Relaxed structures: GaAl5N6

In GaAl5N6, every N atom was replaced by P, As or Sb. Each began in the structure of GaAl5N6, and the atoms and the lattice relaxed within its symmetry.

GaAl5N6 (P3m1), relaxed in r2SCAN:
{"group": "P3m1", "cell": {"a": 3.105, "c": 15.215}, "sites": [["Al", "1a", 0, 0, 0.5011], ["Al", "1a", 0, 0, 0.9975], ["Al", "1b", "1/3", "2/3", 0.6667], ["Al", "1c", "2/3", "1/3", 0.3355], ["Al", "1c", "2/3", "1/3", 0.8322], ["Ga", "1b", "1/3", "2/3", 0.1669], ["N", "1a", 0, 0, 0.1212], ["N", "1a", 0, 0, 0.6255], ["N", "1b", "1/3", "2/3", 0.2954], ["N", "1b", "1/3", "2/3", 0.7911], ["N", "1c", "2/3", "1/3", 0.46], ["N", "1c", "2/3", "1/3", 0.9567]]}

GaAl5P6 (P3m1), relaxed in r2SCAN:
{"group": "P3m1", "cell": {"a": 3.871, "c": 18.964}, "sites": [["Al", "1a", 0, 0, 0.0003], ["Al", "1a", 0, 0, 0.4998], ["Al", "1b", "1/3", "2/3", 0.6667], ["Al", "1c", "2/3", "1/3", 0.3329], ["Al", "1c", "2/3", "1/3", 0.8335], ["Ga", "1b", "1/3", "2/3", 0.1667], ["P", "1a", 0, 0, 0.1252], ["P", "1a", 0, 0, 0.6249], ["P", "1b", "1/3", "2/3", 0.2915], ["P", "1b", "1/3", "2/3", 0.7918], ["P", "1c", "2/3", "1/3", 0.458], ["P", "1c", "2/3", "1/3", 0.9587]]}

GaAl5As6 (P3m1), relaxed in r2SCAN:
{"group": "P3m1", "cell": {"a": 4.014, "c": 19.662}, "sites": [["Al", "1a", 0, 0, 0], ["Al", "1a", 0, 0, 0.4999], ["Al", "1b", "1/3", "2/3", 0.6666], ["Al", "1c", "2/3", "1/3", 0.333], ["Al", "1c", "2/3", "1/3", 0.8334], ["As", "1a", 0, 0, 0.125], ["As", "1a", 0, 0, 0.625], ["As", "1b", "1/3", "2/3", 0.2918], ["As", "1b", "1/3", "2/3", 0.7917], ["As", "1c", "2/3", "1/3", 0.4582], ["As", "1c", "2/3", "1/3", 0.9585], ["Ga", "1b", "1/3", "2/3", 0.1669]]}

GaAl5Sb6 (P3m1), relaxed in r2SCAN:
{"group": "P3m1", "cell": {"a": 4.364, "c": 21.372}, "sites": [["Al", "1a", 0, 0, 0.0005], ["Al", "1a", 0, 0, 0.4997], ["Al", "1b", "1/3", "2/3", 0.6667], ["Al", "1c", "2/3", "1/3", 0.3326], ["Al", "1c", "2/3", "1/3", 0.8336], ["Ga", "1b", "1/3", "2/3", 0.1668], ["Sb", "1a", 0, 0, 0.1256], ["Sb", "1a", 0, 0, 0.6249], ["Sb", "1b", "1/3", "2/3", 0.2912], ["Sb", "1b", "1/3", "2/3", 0.7918], ["Sb", "1c", "2/3", "1/3", 0.4579], ["Sb", "1c", "2/3", "1/3", 0.9588]]}
